Relaxed structures: SnGe2C

In SnGe2C, every Sn atom was replaced by Si or Pb. Each began in the structure of SnGe2C, and the atoms and the lattice relaxed within its symmetry.

SnGe2C (P3m1), unstable to distortion according to a learned potential, relaxed in r2SCAN+rVV10 (VASP):
{"group": "P3m1", "cell": {"a": 3.887, "c": 12.784}, "sites": [["C", "1a", 0, 0, 0.8893], ["C", "1c", "2/3", "1/3", 0.8629], ["Ge", "1a", 0, 0, 0.0408], ["Ge", "1a", 0, 0, 0.6415], ["Ge", "1b", "1/3", "2/3", 0.1073], ["Ge", "1c", "2/3", "1/3", 0.7088], ["Sn", "1a", 0, 0, 0.4373], ["Sn", "1b", "1/3", "2/3", 0.312]]}

SnGe2C (P3m1), unstable to distortion according to a learned potential, relaxed in rev-vdW-DF2 (VASP):
{"group": "P3m1", "cell": {"a": 3.915, "c": 12.931}, "sites": [["C", "1a", 0, 0, 0.8875], ["C", "1c", "2/3", "1/3", 0.8644], ["Ge", "1a", 0, 0, 0.0379], ["Ge", "1a", 0, 0, 0.6435], ["Ge", "1b", "1/3", "2/3", 0.1054], ["Ge", "1c", "2/3", "1/3", 0.7117], ["Sn", "1a", 0, 0, 0.4388], ["Sn", "1b", "1/3", "2/3", 0.3108]]}

SiGe2C (P3m1), unstable to distortion according to a learned potential, relaxed in r2SCAN+rVV10 (VASP):
{"group": "P3m1", "cell": {"a": 3.708, "c": 11.938}, "sites": [["C", "1a", 0, 0, 0.8943], ["C", "1c", "2/3", "1/3", 0.8578], ["Ge", "1a", 0, 0, 0.0563], ["Ge", "1a", 0, 0, 0.6084], ["Ge", "1b", "1/3", "2/3", 0.1402], ["Ge", "1c", "2/3", "1/3", 0.6932], ["Si", "1a", 0, 0, 0.4102], ["Si", "1b", "1/3", "2/3", 0.3395]]}

SiGe2C (P3m1), unstable to distortion according to a learned potential, relaxed in rev-vdW-DF2 (VASP):
{"group": "P3m1", "cell": {"a": 3.731, "c": 12.032}, "sites": [["C", "1a", 0, 0, 0.8934], ["C", "1c", "2/3", "1/3", 0.8586], ["Ge", "1a", 0, 0, 0.0549], ["Ge", "1a", 0, 0, 0.6083], ["Ge", "1b", "1/3", "2/3", 0.1403], ["Ge", "1c", "2/3", "1/3", 0.6946], ["Si", "1a", 0, 0, 0.4101], ["Si", "1b", "1/3", "2/3", 0.3397]]}

PbGe2C (P3m1), held on the lattice of SnGe2C, relaxed in r2SCAN+rVV10 (VASP):
{"group": "P3m1", "cell": {"a": 3.888, "c": 12.78}, "sites": [["C", "1a", 0, 0, 0.8805], ["C", "1c", "2/3", "1/3", 0.8696], ["Ge", "1a", 0, 0, 0.0304], ["Ge", "1a", 0, 0, 0.6614], ["Ge", "1b", "1/3", "2/3", 0.09], ["Ge", "1c", "2/3", "1/3", 0.7181], ["Pb", "1a", 0, 0, 0.4514], ["Pb", "1b", "1/3", "2/3", 0.2986]]}

PbGe2C (P3m1), held on the lattice of SnGe2C, relaxed in rev-vdW-DF2 (VASP):
{"group": "P3m1", "cell": {"a": 3.915, "c": 12.931}, "sites": [["C", "1a", 0, 0, 0.8744], ["C", "1c", "2/3", "1/3", 0.8736], ["Ge", "1a", 0, 0, 0.0237], ["Ge", "1a", 0, 0, 0.6686], ["Ge", "1b", "1/3", "2/3", 0.0858], ["Ge", "1c", "2/3", "1/3", 0.7237], ["Pb", "1a", 0, 0, 0.4545], ["Pb", "1b", "1/3", "2/3", 0.2956]]}
